Relaxed structures: Ga5AlN2As4

In Ga5AlN2As4, every As atom was replaced by P or Sb. Each began in the structure of Ga5AlN2As4, and the atoms and the lattice relaxed within its symmetry.

Ga5AlN2As4 (P3m1), relaxed in HISS:
{"group": "P3m1", "cell": {"a": 3.73, "c": 18.35}, "sites": [["Al", "1a", 0, 0, 0.3171], ["As", "1a", 0, 0, 0.4497], ["As", "1b", "1/3", "2/3", 0.6329], ["As", "1c", "2/3", "1/3", 0.2655], ["As", "1c", "2/3", "1/3", 0.8155], ["Ga", "1a", 0, 0, 0.8683], ["Ga", "1b", "1/3", "2/3", 0.0019], ["Ga", "1b", "1/3", "2/3", 0.5015], ["Ga", "1c", "2/3", "1/3", 0.134], ["Ga", "1c", "2/3", "1/3", 0.6844], ["N", "1a", 0, 0, 0.9734], ["N", "1b", "1/3", "2/3", 0.1058]]}

Ga5AlN2P4 (P3m1), relaxed in HISS:
{"group": "P3m1", "cell": {"a": 3.623, "c": 17.845}, "sites": [["Al", "1a", 0, 0, 0.3199], ["Ga", "1a", 0, 0, 0.8626], ["Ga", "1b", "1/3", "2/3", 0.0011], ["Ga", "1b", "1/3", "2/3", 0.5016], ["Ga", "1c", "2/3", "1/3", 0.1387], ["Ga", "1c", "2/3", "1/3", 0.6818], ["N", "1a", 0, 0, 0.9712], ["N", "1b", "1/3", "2/3", 0.1085], ["P", "1a", 0, 0, 0.4513], ["P", "1b", "1/3", "2/3", 0.632], ["P", "1c", "2/3", "1/3", 0.2692], ["P", "1c", "2/3", "1/3", 0.812]]}

Ga5AlN2Sb4 (P3m1), unstable to distortion according to a learned potential, relaxed in HISS:
{"group": "P3m1", "cell": {"a": 3.982, "c": 19.568}, "sites": [["Al", "1a", 0, 0, 0.3125], ["Ga", "1a", 0, 0, 0.8803], ["Ga", "1b", "1/3", "2/3", 0.0038], ["Ga", "1b", "1/3", "2/3", 0.5018], ["Ga", "1c", "2/3", "1/3", 0.1235], ["Ga", "1c", "2/3", "1/3", 0.6895], ["N", "1a", 0, 0, 0.9772], ["N", "1b", "1/3", "2/3", 0.0998], ["Sb", "1a", 0, 0, 0.4477], ["Sb", "1b", "1/3", "2/3", 0.6348], ["Sb", "1c", "2/3", "1/3", 0.2576], ["Sb", "1c", "2/3", "1/3", 0.8215]]}

Ga5AlN2P4 (P3m1), held on the lattice of Ga5AlN2As4, relaxed in r2SCAN:
{"group": "P3m1", "cell": {"a": 3.758, "c": 18.443}, "sites": [["Al", "1a", 0, 0, 0.3199], ["Ga", "1a", 0, 0, 0.8621], ["Ga", "1b", "1/3", "2/3", 0.0013], ["Ga", "1b", "1/3", "2/3", 0.5012], ["Ga", "1c", "2/3", "1/3", 0.1393], ["Ga", "1c", "2/3", "1/3", 0.6813], ["N", "1a", 0, 0, 0.9696], ["N", "1b", "1/3", "2/3", 0.1077], ["P", "1a", 0, 0, 0.4521], ["P", "1b", "1/3", "2/3", 0.6324], ["P", "1c", "2/3", "1/3", 0.271], ["P", "1c", "2/3", "1/3", 0.8121]]}

Ga5AlN2P4 (P3m1), held on the lattice of Ga5AlN2As4, relaxed in PBEsol:
{"group": "P3m1", "cell": {"a": 3.744, "c": 18.512}, "sites": [["Al", "1a", 0, 0, 0.3201], ["Ga", "1a", 0, 0, 0.8626], ["Ga", "1b", "1/3", "2/3", 0.0013], ["Ga", "1b", "1/3", "2/3", 0.5015], ["Ga", "1c", "2/3", "1/3", 0.1389], ["Ga", "1c", "2/3", "1/3", 0.6816], ["N", "1a", 0, 0, 0.9696], ["N", "1b", "1/3", "2/3", 0.1076], ["P", "1a", 0, 0, 0.4522], ["P", "1b", "1/3", "2/3", 0.6323], ["P", "1c", "2/3", "1/3", 0.2705], ["P", "1c", "2/3", "1/3", 0.8119]]}

Ga5AlN2P4 (P3m1), held on the lattice of Ga5AlN2As4, relaxed in HISS:
{"group": "P3m1", "cell": {"a": 3.731, "c": 18.348}, "sites": [["Al", "1a", 0, 0, 0.3197], ["Ga", "1a", 0, 0, 0.8625], ["Ga", "1b", "1/3", "2/3", 0.0015], ["Ga", "1b", "1/3", "2/3", 0.5014], ["Ga", "1c", "2/3", "1/3", 0.139], ["Ga", "1c", "2/3", "1/3", 0.6816], ["N", "1a", 0, 0, 0.9698], ["N", "1b", "1/3", "2/3", 0.1075], ["P", "1a", 0, 0, 0.4519], ["P", "1b", "1/3", "2/3", 0.6325], ["P", "1c", "2/3", "1/3", 0.2702], ["P", "1c", "2/3", "1/3", 0.8124]]}
